Orthorhombic Cu2AlGaO4 from first principles

Cu2AlGaO4 was built from Cu2InGaO4 (Imm2; itself made from CuInO2 by substitution) by replacing In by Al.

The geometry is from r2SCAN (VASP, 520 eV cutoff) under symmetry constraints. Single-point runs followed with LDA (VASP). Values from PBEsol (Quantum ESPRESSO) and the machine-learned potential SevenNet-0 follow a separate relaxation.

Computing times, on virtual CPUs of a shared Intel Xeon server
Method | k-points | One run
r2SCAN (VASP) | 7×7×7 | not given
PBEsol (Quantum ESPRESSO) | 7×7×7 | 3.6 min on 16 CPUs
LDA (VASP) | 7×7×7 | not given
SCAN (VASP) | 7×7×7 | not given
SevenNet-0 | n/a | under 1 s on 1 CPU
One run is the wall time to compute the 16-atom cell from scratch, at fixed geometry with those k-points, plus any analysis of its bands, orbitals and charges, which differs between methods.

Property | Method and value
Band gap (eV) | r2SCAN gives 1.80, PBEsol gives 1.46, LDA gives 1.52
Formation energy (eV/atom) | r2SCAN gives −1.928, PBEsol gives −1.743, SevenNet-0 gives −1.729
Volume per atom (Å³) | r2SCAN gives 10.44, PBEsol gives 10.42, SevenNet-0 gives 10.80
Bulk modulus (GPa) | SevenNet-0 gives 162
Harmonic-mean electron mass (m_e) | r2SCAN gives 0.572, LDA gives 0.563

In r2SCAN the gap is nearly direct; the valence edge is mainly Cu d; the conduction edge is mainly Cu d and O s.

At 0 K, SevenNet-0 finds no imaginary vibration in a supercell of 64 atoms.

The crystal is orthorhombic, Imm2 (No. 44), with a = 2.906 Å, b = 22.772 Å, c = 5.049 Å. Its sites are O 4d (0, 0.3314, 0.322), 4d (0, 0.0819, 0.657), 4d (0, 0.1680, 0.343), 4d (0, 0.4184, 0.677); Cu 2a (0, 0, 0.660), 4d (0, 0.2497, 0.334), 2b (1/2, 0, 0.174); Ga 4d (0, 0.1250, 0.000); Al 4d (0, 0.3750, 0). Al has 6 O at 1.91 to 1.92 Å; Ga has 6 O at 1.97 to 1.99 Å.